Computed properties of CrPt3 (Pmmn)

This crystal was derived from CrRh3 (Pmmn) by replacing Rh by Pt.

VASP relaxed the cell in PBEsol, with PBE PAW potentials (Cr_pv, Pt), a 500 eV cutoff, Gaussian smearing of 0.1 eV. That geometry also served for r2SCAN (GPAW). A copy was also relaxed with the machine-learned potential PET-OMat-S.

Computing times, on virtual CPUs of a shared Intel Xeon server
Method | k-points | One run
PBEsol (VASP) | 8×7×7 | not given
r2SCAN (GPAW) | 8×7×7 | 9.9 min on 8 CPUs
TM (VASP) | 8×7×7 | not given
PET-OMat-S | n/a | under 1 s on 1 CPU
PBEsol+DMFT (w2dynamics) | 8×8×6 | not given
One run is the wall time to compute the 8-atom cell from scratch, at fixed geometry with those k-points, plus any analysis of its bands, orbitals and charges, which differs between methods. DMFT's k-points and times are for primitive cells, which can have fewer atoms, and one run covers its bands and all the iterations of its loop.

The density of states is a broadened average over interpolated bands, and can be 20% or more from the value at the Fermi level itself. Bulk CrPt3 was computed with parallel spins. At its relaxed geometry under PBEsol, the lower of two antiparallel starts ends about 70 meV per magnetic atom lower, so the moment, gap and stability given are not the ground state's.

Property | Method and value
Formation energy (eV/atom) | PBEsol gives −0.150, PET-OMat-S gives −0.184
Spin moment per atom (μB) | PBEsol gives 0.50, r2SCAN gives 0.62
Volume per atom (Å³) | PBEsol gives 14.32, PET-OMat-S gives 14.93
Bulk modulus (GPa) | PET-OMat-S gives 137
Density of states at E_F (states/eV per atom) | PBEsol gives 1.33, r2SCAN gives 1.31

It has no band gap in PBEsol, and the states at the Fermi level are mainly Pt d and Cr d. Dynamical mean-field theory (PBEsol+DMFT in w2dynamics; U = 4.5 eV and J = 0.7 eV on Cr d) describes the paramagnet at 600 K. Such results depend on U and J. The paramagnet is a bad metal, in which d electrons of Cr scatter too strongly to form quasiparticles, so it has no mass enhancement. It has unscreened d moments of up to 2.7 μB.

At 0 K, PET-OMat-S finds no imaginary vibration in a supercell of 64 atoms.

The crystal is orthorhombic (Pmmn). Its primitive cell in JSON:
{"lattice_angstrom": [[4.4421, 0.0, 0.0], [0.0, 5.4456, 0.0], [0.0, 0.0, 4.735]], "species": ["Cr", "Cr", "Pt", "Pt", "Pt", "Pt", "Pt", "Pt"], "fractional": [[0.5, 0.5, 0.1649], [0.0, 0.0, 0.8351], [0.5, 0.0, 0.1636], [0.0, 0.5, 0.8364], [0.5, 0.2519, 0.6702], [0.0, 0.2481, 0.3298], [0.5, 0.7481, 0.6702], [0.0, 0.7519, 0.3298]]}